Relaxed structures: TaW3Mo3N7

One point defect at a time was put into TaW3Mo3N7: Mo vacancy (site 3 of 3); W vacancy (site 1 of 3); W vacancy (site 2 of 3). The perfect cell has 42 atoms. Its lattice was held, and the atoms relaxed.

TaW3Mo3N7 (Cm), relaxed in r2SCAN:
{"group": "Cm", "cell": {"a": 7.575, "b": 2.871, "c": 13.173, "beta": 90.17}, "sites": [["Mo", "2a", 0.0692, 0.5, 0.2869], ["Mo", "2a", 0.1431, 0, 0.5719], ["Mo", "2a", 0.4266, 0, 0.7126], ["N", "2a", 0.0089, 0, 0.8356], ["N", "2a", 0.0708, 0.5, 0.1174], ["N", "2a", 0.1439, 0, 0.4068], ["N", "2a", 0.2147, 0.5, 0.692], ["N", "2a", 0.2875, 0, 0.9758], ["N", "2a", 0.3522, 0.5, 0.2624], ["N", "2a", 0.4224, 0, 0.5431], ["Ta", "2a", 0.0022, 0, 0.9996], ["W", "2a", 0.2182, 0.5, 0.8539], ["W", "2a", 0.2849, 0, 0.1459], ["W", "2a", 0.3554, 0.5, 0.4296]]}

TaW3Mo3N7 (Cm), relaxed in PBEsol:
{"group": "Cm", "cell": {"a": 7.54, "b": 2.858, "c": 13.098, "beta": 90.22}, "sites": [["Mo", "2a", 0.0697, 0.5, 0.2872], ["Mo", "2a", 0.1427, 0, 0.5721], ["Mo", "2a", 0.4276, 0, 0.7123], ["N", "2a", 0.008, 0, 0.8348], ["N", "2a", 0.0704, 0.5, 0.118], ["N", "2a", 0.1435, 0, 0.4067], ["N", "2a", 0.2152, 0.5, 0.6915], ["N", "2a", 0.2869, 0, 0.9756], ["N", "2a", 0.3528, 0.5, 0.2627], ["N", "2a", 0.4233, 0, 0.544], ["Ta", "2a", 0.0017, 0, 0.9996], ["W", "2a", 0.2179, 0.5, 0.8536], ["W", "2a", 0.2847, 0, 0.1459], ["W", "2a", 0.3557, 0.5, 0.4295]]}

TaW3Mo3N7 (Cm), relaxed in r2SCAN+D3(BJ)-ATM:
{"group": "Cm", "cell": {"a": 7.563, "b": 2.866, "c": 13.15, "beta": 90.13}, "sites": [["Mo", "2a", 0.0692, 0.5, 0.287], ["Mo", "2a", 0.143, 0, 0.5719], ["Mo", "2a", 0.4267, 0, 0.7126], ["N", "2a", 0.0088, 0, 0.8354], ["N", "2a", 0.0706, 0.5, 0.1175], ["N", "2a", 0.1439, 0, 0.4068], ["N", "2a", 0.2147, 0.5, 0.6919], ["N", "2a", 0.2874, 0, 0.9757], ["N", "2a", 0.3523, 0.5, 0.2625], ["N", "2a", 0.4227, 0, 0.5432], ["Ta", "2a", 0.0021, 0, 0.9996], ["W", "2a", 0.2182, 0.5, 0.8538], ["W", "2a", 0.2848, 0, 0.1459], ["W", "2a", 0.3555, 0.5, 0.4296]]}

A neutral Mo vacancy (site 3 of 3) in TaW3Mo3N7 (Cm), 42-atom cell, relaxed in r2SCAN:
41
Lattice="3.7873 -4.307 0.014 -3.7873 -4.307 -0.014 0.0868 0 -13.1726" pbc="T T T"
Ta -3.687 -4.307 -13.154
Ta 0.086 -5.75 -13.126
Ta 0.086 -2.864 -13.126
N -2.065 -5.743 -12.83
N 1.729 -4.307 -12.795
N -2.065 -2.871 -12.83
W 2.234 -5.73 -11.22
W -1.5 -4.307 -11.196
W 2.234 -2.884 -11.22
N 0.025 -5.753 -10.996
N 3.833 -4.307 -10.983
N 0.025 -2.861 -10.996
Mo 0.602 -7.185 -9.376
Mo 0.602 -1.429 -9.376
N 2.296 -5.756 -9.072
N -1.625 -4.307 -9.132
N 2.296 -2.858 -9.072
Mo -1.02 -5.736 -7.569
Mo 2.658 -4.307 -7.604
Mo -1.02 -2.878 -7.569
N 0.573 -7.176 -7.223
N 0.573 -1.438 -7.223
N 0.616 -4.307 -7.148
W 1.114 -5.742 -5.671
W -2.731 -4.307 -5.728
W 1.114 -2.872 -5.671
N -1.111 -5.723 -5.408
N 2.682 -4.307 -5.409
N -1.111 -2.891 -5.408
Mo -0.494 -7.167 -3.774
Mo -0.552 -4.307 -3.802
Mo -0.494 -1.447 -3.774
N 1.131 -5.745 -3.464
N 1.131 -2.869 -3.464
N -2.66 -4.307 -3.441
W -2.117 -5.742 -1.918
W 1.659 -4.307 -1.916
W -2.117 -2.872 -1.918
N -0.505 -7.18 -1.529
N -0.499 -4.307 -1.517
N -0.505 -1.434 -1.529

A neutral Mo vacancy (site 3 of 3) in TaW3Mo3N7 (Cm), 42-atom cell, relaxed in PBEsol:
41
Lattice="3.7699 -4.2868 0.0123 -3.7699 -4.2868 -0.0123 0.092 0 -13.0978" pbc="T T T"
Ta 0.092 -5.723 -13.055
Ta -3.664 -4.287 -13.079
Ta 0.092 -2.85 -13.055
N -2.048 -5.715 -12.754
N -2.048 -2.858 -12.754
N 1.727 -4.287 -12.722
W 2.227 -5.707 -11.154
W 2.227 -2.867 -11.154
W -1.488 -4.287 -11.13
N 0.036 -5.724 -10.924
N 3.821 -4.287 -10.911
N 0.036 -2.85 -10.924
Mo 0.603 -7.151 -9.323
Mo 0.603 -1.423 -9.323
N -1.607 -4.287 -9.072
N 2.283 -5.729 -9.02
N 2.283 -2.845 -9.02
Mo 2.655 -4.287 -7.558
Mo -1.011 -5.705 -7.524
Mo -1.011 -2.868 -7.524
N 0.571 -7.141 -7.185
N 0.571 -1.432 -7.185
N 0.613 -4.287 -7.118
W -2.711 -4.287 -5.689
W 1.11 -5.716 -5.638
W 1.11 -2.858 -5.638
N -1.096 -5.698 -5.374
N 2.678 -4.287 -5.368
N -1.096 -2.876 -5.374
Mo -0.496 -7.135 -3.758
Mo -0.542 -4.287 -3.782
Mo -0.496 -1.439 -3.758
N 1.121 -5.719 -3.447
N -2.649 -4.287 -3.433
N 1.121 -2.854 -3.447
W -2.11 -5.715 -1.908
W 1.65 -4.287 -1.904
W -2.11 -2.859 -1.908
N -0.504 -7.147 -1.531
N -0.496 -4.287 -1.518
N -0.504 -1.427 -1.531

A neutral Mo vacancy (site 3 of 3) in TaW3Mo3N7 (Cm), 42-atom cell, relaxed in r2SCAN+D3(BJ)-ATM:
41
Lattice="3.7815 -4.2993 0.015 -3.7815 -4.2993 -0.015 0.0829 0 -13.1502" pbc="T T T"
Ta 0.082 -5.74 -13.104
Ta -3.685 -4.299 -13.133
Ta 0.082 -2.859 -13.104
N -2.065 -5.732 -12.808
N 1.723 -4.299 -12.773
N -2.065 -2.866 -12.808
W 2.226 -5.72 -11.199
W -1.501 -4.299 -11.177
W 2.226 -2.879 -11.199
N 0.023 -5.741 -10.975
N 3.825 -4.299 -10.961
N 0.023 -2.857 -10.975
Mo 0.598 -7.171 -9.36
Mo 0.598 -1.428 -9.36
N 2.287 -5.745 -9.056
N -1.622 -4.299 -9.116
N 2.287 -2.854 -9.056
Mo -1.02 -5.725 -7.557
Mo 2.652 -4.299 -7.59
Mo -1.02 -2.874 -7.557
N 0.57 -7.162 -7.21
N 0.57 -1.436 -7.21
N 0.611 -4.299 -7.14
W 1.111 -5.732 -5.661
W -2.728 -4.299 -5.717
W 1.111 -2.866 -5.661
N -1.108 -5.713 -5.397
N 2.675 -4.299 -5.4
N -1.108 -2.886 -5.397
Mo -0.494 -7.154 -3.769
Mo -0.551 -4.299 -3.796
Mo -0.494 -1.444 -3.769
N 1.129 -5.734 -3.457
N 1.129 -2.865 -3.457
N -2.658 -4.299 -3.439
W -2.114 -5.732 -1.916
W 1.656 -4.299 -1.913
W -2.114 -2.867 -1.916
N -0.504 -7.167 -1.528
N -0.499 -4.299 -1.517
N -0.504 -1.431 -1.528

A neutral W vacancy (site 1 of 3) in TaW3Mo3N7 (Cm), 42-atom cell, relaxed in r2SCAN:
41
Lattice="3.7873 -4.307 0.014 -3.7873 -4.307 -0.014 0.0868 0 -13.1726" pbc="T T T"
N -2.094 -5.746 -12.898
N -2.094 -2.868 -12.898
N 1.726 -4.307 -12.742
W 2.194 -5.754 -11.271
W -1.59 -4.307 -11.305
W 2.194 -2.86 -11.271
N -0.023 -5.741 -11.045
N 3.803 -4.307 -10.987
N -0.023 -2.873 -11.045
Mo 0.578 -7.186 -9.403
Mo 0.578 -1.428 -9.403
Mo 0.623 -4.307 -9.35
N 2.153 -5.768 -9.142
N -1.548 -4.307 -9.107
N 2.153 -2.846 -9.142
Mo -1.038 -5.734 -7.562
Mo -1.038 -2.88 -7.562
Mo 2.798 -4.307 -7.437
N 0.626 -7.183 -7.131
N 0.721 -4.307 -7.07
N 0.626 -1.431 -7.131
W 1.122 -5.764 -5.608
W -2.61 -4.307 -5.622
W 1.122 -2.85 -5.608
N -1.034 -5.738 -5.335
N -1.034 -2.876 -5.335
N 2.793 -4.307 -5.246
Mo -0.499 -7.181 -3.754
Mo -0.499 -1.433 -3.754
Mo -0.421 -4.307 -3.719
N 1.09 -5.76 -3.494
N -2.647 -4.307 -3.471
N 1.09 -2.854 -3.494
W -2.14 -5.75 -1.924
W -2.14 -2.864 -1.924
N -0.461 -7.146 -1.564
N -0.61 -4.307 -1.616
N -0.461 -1.468 -1.564
Ta 0.013 -5.724 -0.051
Ta 3.703 -4.307 -0.06
Ta 0.013 -2.89 -0.051

A neutral W vacancy (site 1 of 3) in TaW3Mo3N7 (Cm), 42-atom cell, relaxed in PBEsol:
41
Lattice="3.7699 -4.2868 0.0123 -3.7699 -4.2868 -0.0123 0.092 0 -13.0978" pbc="T T T"
N -2.076 -5.721 -12.826
N -2.076 -2.853 -12.826
N 1.722 -4.287 -12.672
W 2.196 -5.723 -11.198
W -1.582 -4.287 -11.237
W 2.196 -2.85 -11.198
N -0.006 -5.709 -10.963
N -0.006 -2.864 -10.963
N 3.789 -4.287 -10.928
Mo 0.595 -7.145 -9.342
Mo 0.608 -4.287 -9.313
Mo 0.595 -1.428 -9.342
N 2.168 -5.727 -9.07
N -1.562 -4.287 -9.064
N 2.168 -2.847 -9.07
Mo -1.02 -5.704 -7.502
Mo -1.02 -2.869 -7.502
Mo 2.764 -4.287 -7.433
N 0.625 -7.149 -7.104
N 0.679 -4.287 -7.055
N 0.625 -1.425 -7.104
W 1.118 -5.734 -5.577
W -2.613 -4.287 -5.598
W 1.118 -2.839 -5.577
N -1.024 -5.713 -5.296
N -1.024 -2.86 -5.296
N 2.765 -4.287 -5.236
Mo -0.5 -7.147 -3.735
Mo -0.427 -4.287 -3.703
Mo -0.5 -1.427 -3.735
N 1.093 -5.727 -3.469
N 1.093 -2.846 -3.469
N -2.643 -4.287 -3.45
W -2.128 -5.724 -1.917
W -2.128 -2.849 -1.917
N -0.459 -7.111 -1.563
N -0.6 -4.287 -1.609
N -0.459 -1.462 -1.563
Ta 3.692 -4.287 -0.061
Ta 0.015 -5.694 -0.047
Ta 0.015 -2.879 -0.047

A neutral W vacancy (site 1 of 3) in TaW3Mo3N7 (Cm), 42-atom cell, relaxed in r2SCAN+D3(BJ)-ATM:
41
Lattice="3.7815 -4.2993 0.015 -3.7815 -4.2993 -0.015 0.0829 0 -13.1502" pbc="T T T"
N -2.094 -5.736 -12.876
N -2.094 -2.863 -12.876
N 1.719 -4.299 -12.722
W -1.592 -4.299 -11.285
W 2.189 -5.743 -11.25
W 2.189 -2.855 -11.25
N -0.023 -5.73 -11.022
N 3.793 -4.299 -10.968
N -0.023 -2.868 -11.022
Mo 0.577 -7.171 -9.385
Mo 0.577 -1.427 -9.385
Mo 0.616 -4.299 -9.337
N 2.152 -5.754 -9.121
N -1.554 -4.299 -9.095
N 2.152 -2.844 -9.121
Mo -1.036 -5.723 -7.547
Mo -1.036 -2.875 -7.547
Mo 2.788 -4.299 -7.432
N 0.623 -7.171 -7.121
N 0.709 -4.299 -7.063
N 0.623 -1.428 -7.121
W 1.119 -5.753 -5.598
W -2.611 -4.299 -5.616
W 1.119 -2.845 -5.598
N -1.033 -5.729 -5.325
N -1.033 -2.87 -5.325
N 2.782 -4.299 -5.241
Mo -0.5 -7.169 -3.748
Mo -0.423 -4.299 -3.714
Mo -0.5 -1.43 -3.748
N 1.089 -5.748 -3.486
N -2.646 -4.299 -3.466
N 1.089 -2.851 -3.486
W -2.137 -5.741 -1.922
W -2.137 -2.858 -1.922
N -0.462 -7.134 -1.562
N -0.606 -4.299 -1.613
N -0.462 -1.465 -1.562
Ta 0.014 -5.714 -0.051
Ta 3.698 -4.299 -0.059
Ta 0.014 -2.885 -0.051

A neutral W vacancy (site 2 of 3) in TaW3Mo3N7 (Cm), 42-atom cell, relaxed in r2SCAN:
41
Lattice="3.7873 -4.307 0.014 -3.7873 -4.307 -0.014 0.0868 0 -13.1726" pbc="T T T"
Ta 3.85 -4.307 -13.145
N -2.1 -5.75 -12.87
N -2.1 -2.864 -12.87
N 1.697 -4.307 -12.816
W 2.207 -5.746 -11.233
W -1.556 -4.307 -11.231
W 2.207 -2.868 -11.233
N 0.007 -5.755 -11.008
N 3.83 -4.307 -10.955
N 0.007 -2.859 -11.008
Mo 0.579 -7.151 -9.348
Mo 0.66 -4.307 -9.332
Mo 0.579 -1.463 -9.348
N 2.206 -5.735 -9.088
N -1.523 -4.307 -9.072
N 2.206 -2.879 -9.088
Mo -1.008 -5.732 -7.542
Mo -1.008 -2.882 -7.542
Mo 2.867 -4.307 -7.428
N 0.584 -7.144 -7.215
N 0.584 -1.47 -7.215
N 0.649 -4.307 -7.147
W 1.135 -5.757 -5.65
W 1.135 -2.857 -5.65
N 2.691 -4.307 -5.365
N -0.952 -5.787 -5.311
N -0.952 -2.827 -5.311
Mo -0.589 -4.307 -3.86
Mo -0.489 -7.186 -3.82
Mo -0.489 -1.428 -3.82
N 1.098 -5.746 -3.499
N 1.098 -2.868 -3.499
N -2.635 -4.307 -3.431
W 1.608 -4.307 -1.954
W -2.152 -5.747 -1.946
W -2.152 -2.867 -1.946
N -0.541 -7.191 -1.568
N -0.549 -4.307 -1.581
N -0.541 -1.423 -1.568
Ta -0.024 -5.743 -0.001
Ta -0.024 -2.871 -0.001

A neutral W vacancy (site 2 of 3) in TaW3Mo3N7 (Cm), 42-atom cell, relaxed in PBEsol:
41
Lattice="3.7699 -4.2868 0.0123 -3.7699 -4.2868 -0.0123 0.092 0 -13.0978" pbc="T T T"
Ta 3.841 -4.287 -13.074
N -2.08 -5.722 -12.793
N -2.08 -2.851 -12.793
N 1.696 -4.287 -12.748
W 2.205 -5.718 -11.167
W -1.545 -4.287 -11.163
W 2.205 -2.856 -11.167
N 0.022 -5.725 -10.931
N 3.819 -4.287 -10.889
N 0.022 -2.849 -10.931
Mo 0.584 -7.122 -9.295
Mo 0.654 -4.287 -9.282
Mo 0.584 -1.452 -9.295
N 2.207 -5.709 -9.028
N -1.526 -4.287 -9.015
N 2.207 -2.865 -9.028
Mo -1.005 -5.709 -7.492
Mo -1.005 -2.865 -7.492
Mo 2.851 -4.287 -7.396
N 0.588 -7.118 -7.172
N 0.588 -1.456 -7.172
N 0.632 -4.287 -7.119
W 1.131 -5.731 -5.622
W 1.131 -2.842 -5.622
N -0.954 -5.758 -5.285
N 2.688 -4.287 -5.337
N -0.954 -2.816 -5.285
Mo -0.487 -7.158 -3.799
Mo -0.585 -4.287 -3.839
Mo -0.487 -1.416 -3.799
N 1.093 -5.721 -3.482
N 1.093 -2.852 -3.482
N -2.627 -4.287 -3.423
W -2.142 -5.721 -1.935
W 1.601 -4.287 -1.945
W -2.142 -2.853 -1.935
N -0.538 -7.157 -1.566
N -0.545 -4.287 -1.579
N -0.538 -1.417 -1.566
Ta -0.02 -5.715 -0.001
Ta -0.02 -2.858 -0.001

A neutral W vacancy (site 2 of 3) in TaW3Mo3N7 (Cm), 42-atom cell, relaxed in r2SCAN+D3(BJ)-ATM:
41
Lattice="3.7815 -4.2993 0.015 -3.7815 -4.2993 -0.015 0.0829 0 -13.1502" pbc="T T T"
Ta 3.841 -4.299 -13.122
N -2.099 -5.739 -12.848
N 1.691 -4.299 -12.795
N -2.099 -2.86 -12.848
W 2.201 -5.736 -11.213
W -1.558 -4.299 -11.213
W 2.201 -2.863 -11.213
N 0.005 -5.744 -10.987
N 0.005 -2.855 -10.987
N 3.822 -4.299 -10.935
Mo 0.576 -7.139 -9.331
Mo 0.655 -4.299 -9.318
Mo 0.576 -1.459 -9.331
N 2.201 -5.725 -9.071
N -1.525 -4.299 -9.056
N 2.201 -2.874 -9.071
Mo -1.01 -5.722 -7.527
Mo -1.01 -2.877 -7.527
Mo 2.86 -4.299 -7.415
N 0.582 -7.134 -7.2
N 0.582 -1.465 -7.2
N 0.644 -4.299 -7.136
W 1.132 -5.748 -5.641
W 1.132 -2.85 -5.641
N 2.688 -4.299 -5.355
N -0.955 -5.775 -5.304
N -0.955 -2.824 -5.304
Mo -0.59 -4.299 -3.855
Mo -0.489 -7.175 -3.815
Mo -0.489 -1.424 -3.815
N 1.095 -5.736 -3.493
N 1.095 -2.863 -3.493
N -2.633 -4.299 -3.429
W 1.605 -4.299 -1.95
W -2.149 -5.737 -1.944
W -2.149 -2.862 -1.944
N -0.54 -7.178 -1.567
N -0.548 -4.299 -1.58
N -0.54 -1.42 -1.567
Ta -0.023 -5.732 -0.001
Ta -0.023 -2.866 -0.001
